Relaxed structures: GeSiC2

Shear strain was applied to GeSiC2 between [1-100] and [0001]. The strain is the decrease of the right angle between them, in hundredths of a radian. Only the atoms relaxed in the strained cells.

GeSiC2 (R3m), relaxed in mBEEF (VASP):
{"group": "R3m", "cell": {"a": 3.138, "c": 16.101}, "sites": [["C", "3a", 0, 0, 0.5145], ["C", "3a", 0, 0, 0.6137], ["Ge", "3a", 0, 0, 0.1354], ["Si", "3a", 0, 0, 0.9864]]}

GeSiC2 (R3m), relaxed in WC (SIESTA):
{"group": "R3m", "cell": {"a": 3.167, "c": 16.238}, "sites": [["C", "3a", 0, 0, 0.5151], ["C", "3a", 0, 0, 0.6133], ["Ge", "3a", 0, 0, 0.1351], ["Si", "3a", 0, 0, 0.9865]]}

GeSiC2 (R3m), +1.2% shear strain between [1-100] and [0001], relaxed in r2SCAN (VASP):
{"group": "Cm", "cell": {"a": 5.462, "b": 3.153, "c": 5.669, "beta": 108.04}, "sites": [["C", "2a", 0.3869, 0, 0.159], ["C", "2a", 0.4848, 0, 0.4557], ["Ge", "2a", 0.3634, 0.5, 0.5941], ["Si", "2a", 0.0149, 0, 0.0412]]}

GeSiC2 (R3m), +1.2% shear strain between [1-100] and [0001], relaxed in PBEsol (Quantum ESPRESSO):
{"group": "Cm", "cell": {"a": 5.451, "b": 3.147, "c": 5.661, "beta": 108.03}, "sites": [["C", "2a", 0.3875, 0, 0.1608], ["C", "2a", 0.4844, 0, 0.4544], ["Ge", "2a", 0.3633, 0.5, 0.594], ["Si", "2a", 0.0148, 0, 0.0409]]}

GeSiC2 (R3m), +1.2% shear strain between [1-100] and [0001], relaxed in mBEEF (VASP):
{"group": "Cm", "cell": {"a": 5.436, "b": 3.138, "c": 5.644, "beta": 108.04}, "sites": [["C", "2a", 0.3893, 0, 0.1586], ["C", "2a", 0.483, 0, 0.4563], ["Ge", "2a", 0.3605, 0.5, 0.5945], ["Si", "2a", 0.0172, 0, 0.0406]]}

GeSiC2 (R3m), +1.2% shear strain between [1-100] and [0001], relaxed in WC (SIESTA):
{"group": "Cm", "cell": {"a": 5.486, "b": 3.167, "c": 5.692, "beta": 108.05}, "sites": [["C", "2a", 0.3873, 0, 0.1601], ["C", "2a", 0.4844, 0, 0.4547], ["Ge", "2a", 0.3636, 0.5, 0.5947], ["Si", "2a", 0.0147, 0, 0.0405]]}

GeSiC2 (R3m), +2.4% shear strain between [1-100] and [0001], relaxed in r2SCAN (VASP):
{"group": "Cm", "cell": {"a": 5.462, "b": 3.153, "c": 5.649, "beta": 107.42}, "sites": [["C", "2a", 0.3875, 0, 0.159], ["C", "2a", 0.4844, 0, 0.4557], ["Ge", "2a", 0.3622, 0.5, 0.5941], ["Si", "2a", 0.0159, 0, 0.0412]]}

GeSiC2 (R3m), +2.4% shear strain between [1-100] and [0001], relaxed in PBEsol (Quantum ESPRESSO):
{"group": "Cm", "cell": {"a": 5.451, "b": 3.147, "c": 5.64, "beta": 107.41}, "sites": [["C", "2a", 0.3881, 0, 0.1608], ["C", "2a", 0.4839, 0, 0.4543], ["Ge", "2a", 0.362, 0.5, 0.594], ["Si", "2a", 0.016, 0, 0.0409]]}

GeSiC2 (R3m), +2.4% shear strain between [1-100] and [0001], relaxed in mBEEF (VASP):
{"group": "Cm", "cell": {"a": 5.436, "b": 3.138, "c": 5.623, "beta": 107.42}, "sites": [["C", "2a", 0.3887, 0, 0.1586], ["C", "2a", 0.4835, 0, 0.4563], ["Ge", "2a", 0.3606, 0.5, 0.5945], ["Si", "2a", 0.0171, 0, 0.0406]]}

GeSiC2 (R3m), +2.4% shear strain between [1-100] and [0001], relaxed in WC (SIESTA):
{"group": "Cm", "cell": {"a": 5.486, "b": 3.167, "c": 5.672, "beta": 107.43}, "sites": [["C", "2a", 0.3878, 0, 0.1601], ["C", "2a", 0.484, 0, 0.4547], ["Ge", "2a", 0.3623, 0.5, 0.5947], ["Si", "2a", 0.0158, 0, 0.0405]]}

GeSiC2 (R3m), +3.6% shear strain between [1-100] and [0001], relaxed in r2SCAN (VASP):
{"group": "Cm", "cell": {"a": 5.463, "b": 3.153, "c": 5.628, "beta": 106.8}, "sites": [["C", "2a", 0.388, 0, 0.159], ["C", "2a", 0.4841, 0, 0.4557], ["Ge", "2a", 0.3611, 0.5, 0.5942], ["Si", "2a", 0.0169, 0, 0.0411]]}

GeSiC2 (R3m), +3.6% shear strain between [1-100] and [0001], relaxed in PBEsol (Quantum ESPRESSO):
{"group": "Cm", "cell": {"a": 5.452, "b": 3.147, "c": 5.62, "beta": 106.79}, "sites": [["C", "2a", 0.3887, 0, 0.1608], ["C", "2a", 0.4834, 0, 0.4543], ["Ge", "2a", 0.3606, 0.5, 0.5941], ["Si", "2a", 0.0173, 0, 0.0408]]}

GeSiC2 (R3m), +3.6% shear strain between [1-100] and [0001], relaxed in mBEEF (VASP):
{"group": "Cm", "cell": {"a": 5.436, "b": 3.138, "c": 5.603, "beta": 106.8}, "sites": [["C", "2a", 0.3885, 0, 0.1586], ["C", "2a", 0.4838, 0, 0.4563], ["Ge", "2a", 0.3604, 0.5, 0.5945], ["Si", "2a", 0.0173, 0, 0.0405]]}

GeSiC2 (R3m), +3.6% shear strain between [1-100] and [0001], relaxed in WC (SIESTA):
{"group": "Cm", "cell": {"a": 5.487, "b": 3.167, "c": 5.651, "beta": 106.81}, "sites": [["C", "2a", 0.3885, 0, 0.1601], ["C", "2a", 0.4835, 0, 0.4547], ["Ge", "2a", 0.3609, 0.5, 0.5948], ["Si", "2a", 0.0171, 0, 0.0404]]}
